Relaxed structures: W3MoSe4Te4

Biaxial strain was applied to W3MoSe4Te4 in the (0001) plane. Positive strain is tensile. Indices refer to the conventional cell of the ordered crystal (P3m1). The atoms and the rest of the lattice relaxed, so that the only stress is the imposed one.

W3MoSe4Te4 (P3m1), relaxed in rev-vdW-DF2 (Quantum ESPRESSO):
{"group": "P3m1", "cell": {"a": 3.419, "c": 27.299}, "sites": [["Mo", "1a", 0, 0, 0.3637], ["Se", "1a", 0, 0, 0.1888], ["Se", "1c", "2/3", "1/3", 0.3045], ["Se", "1c", "2/3", "1/3", 0.8186], ["Se", "1c", "2/3", "1/3", 0.9385], ["Te", "1a", 0, 0, 0.0606], ["Te", "1a", 0, 0, 0.5599], ["Te", "1a", 0, 0, 0.6968], ["Te", "1c", "2/3", "1/3", 0.4323], ["W", "1a", 0, 0, 0.8786], ["W", "1c", "2/3", "1/3", 0.1294], ["W", "1c", "2/3", "1/3", 0.6284]]}

W3MoSe4Te4 (P3m1), -1% biaxial strain in the (0001) plane, relaxed in rev-vdW-DF2 (Quantum ESPRESSO):
{"group": "P3m1", "cell": {"a": 3.385, "c": 27.432}, "sites": [["Mo", "1a", 0, 0, 0.3636], ["Se", "1a", 0, 0, 0.189], ["Se", "1c", "2/3", "1/3", 0.3044], ["Se", "1c", "2/3", "1/3", 0.8185], ["Se", "1c", "2/3", "1/3", 0.9387], ["Te", "1a", 0, 0, 0.0604], ["Te", "1a", 0, 0, 0.5597], ["Te", "1a", 0, 0, 0.6971], ["Te", "1c", "2/3", "1/3", 0.4324], ["W", "1a", 0, 0, 0.8786], ["W", "1c", "2/3", "1/3", 0.1294], ["W", "1c", "2/3", "1/3", 0.6284]]}

W3MoSe4Te4 (P3m1), -2% biaxial strain in the (0001) plane, relaxed in rev-vdW-DF2 (Quantum ESPRESSO):
{"group": "P3m1", "cell": {"a": 3.35, "c": 27.568}, "sites": [["Mo", "1a", 0, 0, 0.3636], ["Se", "1a", 0, 0, 0.1891], ["Se", "1c", "2/3", "1/3", 0.3042], ["Se", "1c", "2/3", "1/3", 0.8184], ["Se", "1c", "2/3", "1/3", 0.9388], ["Te", "1a", 0, 0, 0.0601], ["Te", "1a", 0, 0, 0.5595], ["Te", "1a", 0, 0, 0.6973], ["Te", "1c", "2/3", "1/3", 0.4326], ["W", "1a", 0, 0, 0.8786], ["W", "1c", "2/3", "1/3", 0.1293], ["W", "1c", "2/3", "1/3", 0.6284]]}

W3MoSe4Te4 (P3m1), -3% biaxial strain in the (0001) plane, relaxed in rev-vdW-DF2 (Quantum ESPRESSO):
{"group": "P3m1", "cell": {"a": 3.316, "c": 27.707}, "sites": [["Mo", "1a", 0, 0, 0.3636], ["Se", "1a", 0, 0, 0.1892], ["Se", "1c", "2/3", "1/3", 0.3041], ["Se", "1c", "2/3", "1/3", 0.8182], ["Se", "1c", "2/3", "1/3", 0.939], ["Te", "1a", 0, 0, 0.0598], ["Te", "1a", 0, 0, 0.5594], ["Te", "1a", 0, 0, 0.6975], ["Te", "1c", "2/3", "1/3", 0.4328], ["W", "1a", 0, 0, 0.8786], ["W", "1c", "2/3", "1/3", 0.1293], ["W", "1c", "2/3", "1/3", 0.6284]]}

W3MoSe4Te4 (P3m1), -3% biaxial strain in the (0001) plane, other dimensions held, relaxed in rev-vdW-DF2 (Quantum ESPRESSO):
{"group": "P3m1", "cell": {"a": 3.316, "c": 27.302}, "sites": [["Mo", "1a", 0, 0, 0.3636], ["Se", "1a", 0, 0, 0.19], ["Se", "1c", "2/3", "1/3", 0.3033], ["Se", "1c", "2/3", "1/3", 0.8174], ["Se", "1c", "2/3", "1/3", 0.9398], ["Te", "1a", 0, 0, 0.0589], ["Te", "1a", 0, 0, 0.5585], ["Te", "1a", 0, 0, 0.6985], ["Te", "1c", "2/3", "1/3", 0.4336], ["W", "1a", 0, 0, 0.8786], ["W", "1c", "2/3", "1/3", 0.1293], ["W", "1c", "2/3", "1/3", 0.6285]]}
